Relaxed structures: MoCoPt14

One point defect at a time was put into MoCoPt14: Co-on-Pt antisite (site 1 of 5); Pt vacancy (site 4 of 5); Mo-on-Pt antisite (site 5 of 5). The perfect cell has 32 atoms. Its lattice was held, and the atoms relaxed.

A neutral Co-on-Pt antisite (site 1 of 5) in MoCoPt14 (P4/mmm), 32-atom cell, spin-polarized, relaxed in r2SCAN:
{"group": "I4/mmm", "cell": {"a": 7.801, "c": 15.862}, "sites": [["Co", "2a", 0, 0, 0], ["Co", "4d", 0, 0.5, 0.25], ["Mo", "4e", 0, 0, 0.2503], ["Pt", "2b", 0, 0, 0.5], ["Pt", "4c", 0, 0.5, 0], ["Pt", "8f", 0.25, 0.25, 0.25], ["Pt", "8h", 0.2472, 0.2472, 0], ["Pt", "16n", 0, 0.2468, 0.1276], ["Pt", "16n", 0, 0.2503, 0.3714]]}

A neutral Co-on-Pt antisite (site 1 of 5) in MoCoPt14 (P4/mmm), 32-atom cell, spin-polarized, relaxed in PBEsol:
{"group": "I4/mmm", "cell": {"a": 7.768, "c": 15.687}, "sites": [["Co", "2a", 0, 0, 0], ["Co", "4d", 0, 0.5, 0.25], ["Mo", "4e", 0, 0, 0.2506], ["Pt", "2b", 0, 0, 0.5], ["Pt", "4c", 0, 0.5, 0], ["Pt", "8f", 0.25, 0.25, 0.25], ["Pt", "8h", 0.2463, 0.2463, 0], ["Pt", "16n", 0, 0.2468, 0.1275], ["Pt", "16n", 0, 0.2509, 0.3715]]}

A neutral Pt vacancy (site 4 of 5) in MoCoPt14 (P4/mmm), 32-atom cell, spin-polarized, relaxed in r2SCAN:
{"group": "Fmmm", "cell": {"a": 11.032, "b": 11.032, "c": 15.862}, "sites": [["Co", "8h", 0, 0.2446, 0], ["Mo", "8g", 0.2465, 0, 0], ["Pt", "4b", 0, 0, 0.5], ["Pt", "8c", 0, 0.25, 0.25], ["Pt", "8d", 0.25, 0, 0.25], ["Pt", "8e", 0.25, 0.25, 0], ["Pt", "8f", 0.25, 0.25, 0.25], ["Pt", "8i", 0, 0, 0.2487], ["Pt", "32p", 0.1212, 0.1214, 0.1165], ["Pt", "32p", 0.1263, 0.1261, 0.3788]]}

A neutral Pt vacancy (site 4 of 5) in MoCoPt14 (P4/mmm), 32-atom cell, spin-polarized, relaxed in PBEsol:
{"group": "Fmmm", "cell": {"a": 10.985, "b": 10.985, "c": 15.687}, "sites": [["Co", "8h", 0, 0.2486, 0], ["Mo", "8g", 0.2467, 0, 0], ["Pt", "4b", 0, 0, 0.5], ["Pt", "8c", 0, 0.25, 0.25], ["Pt", "8d", 0.25, 0, 0.25], ["Pt", "8e", 0.25, 0.25, 0], ["Pt", "8f", 0.25, 0.25, 0.25], ["Pt", "8i", 0, 0, 0.2484], ["Pt", "32p", 0.1209, 0.1219, 0.1163], ["Pt", "32p", 0.1261, 0.1261, 0.3786]]}

A neutral Mo-on-Pt antisite (site 5 of 5) in MoCoPt14 (P4/mmm), 32-atom cell, spin-polarized, relaxed in r2SCAN:
32
Lattice="-5.5159 5.5159 0 -5.5159 -5.5159 0 5.5159 0 7.9311" pbc="T T T"
Pt -5.442 -2.811 0.012
Co -8.262 -2.746 0.024
Mo -5.528 -0.013 0.003
Pt -2.779 0.019 0.022
Pt -8.327 0.074 0.012
Pt -5.497 2.737 0.022
Pt -6.893 -1.377 1.884
Pt -4.131 -1.436 1.909
Pt -1.38 -1.38 1.898
Pt -6.952 1.384 1.909
Pt -4.148 1.368 1.942
Pt -1.323 1.367 1.915
Pt -4.149 4.193 1.915
Mo -4.143 -4.143 2.095
Pt -2.769 -2.769 3.936
Pt -2.764 0.005 3.946
Pt 0.029 0.029 3.922
Pt -5.511 2.752 3.946
Pt -5.521 -2.751 3.951
Pt -8.267 -0.005 3.951
Pt -5.53 -0.014 3.955
Pt -2.75 2.766 3.96
Pt -1.386 -4.121 6.019
Pt -4.121 -1.386 6.019
Pt -1.378 -1.378 6.008
Pt 1.361 -1.369 6.006
Pt -4.146 1.37 5.983
Pt -1.369 1.361 6.006
Pt 1.38 1.38 6.034
Pt -1.376 4.14 6.038
Co -2.739 2.777 7.903
Mo -0.023 5.493 7.892

A neutral Mo-on-Pt antisite (site 5 of 5) in MoCoPt14 (P4/mmm), 32-atom cell, spin-polarized, relaxed in PBEsol:
32
Lattice="-5.4927 5.4927 0 -5.4927 -5.4927 0 5.4927 0 7.8437" pbc="T T T"
Pt -5.437 -2.789 0.01
Co -2.764 -2.764 0.017
Mo -5.499 -0.007 0
Pt -2.764 0.012 0.022
Pt -8.282 0.056 0.01
Pt -5.481 2.729 0.022
Co -2.741 2.752 0.027
Pt -6.871 -1.378 1.871
Pt -4.119 -1.415 1.894
Pt -1.376 -1.376 1.884
Pt -6.907 1.374 1.894
Pt -4.12 1.373 1.919
Pt -1.324 1.366 1.894
Pt -4.127 4.169 1.894
Mo -4.099 -4.099 1.998
Pt -2.757 -2.757 3.893
Pt -5.492 -2.746 3.906
Pt -8.239 0.001 3.906
Pt -5.504 -0.011 3.912
Pt -2.746 0.006 3.905
Pt 0.025 0.025 3.883
Pt -5.487 2.747 3.905
Pt -2.735 2.758 3.918
Pt -1.385 -4.106 5.949
Pt -4.106 -1.385 5.949
Pt -1.376 -1.376 5.941
Pt 1.365 -1.368 5.942
Pt -4.126 1.367 5.917
Pt -1.368 1.365 5.942
Pt 1.377 1.377 5.961
Pt -1.376 4.117 5.968
Mo -0.016 5.477 7.816
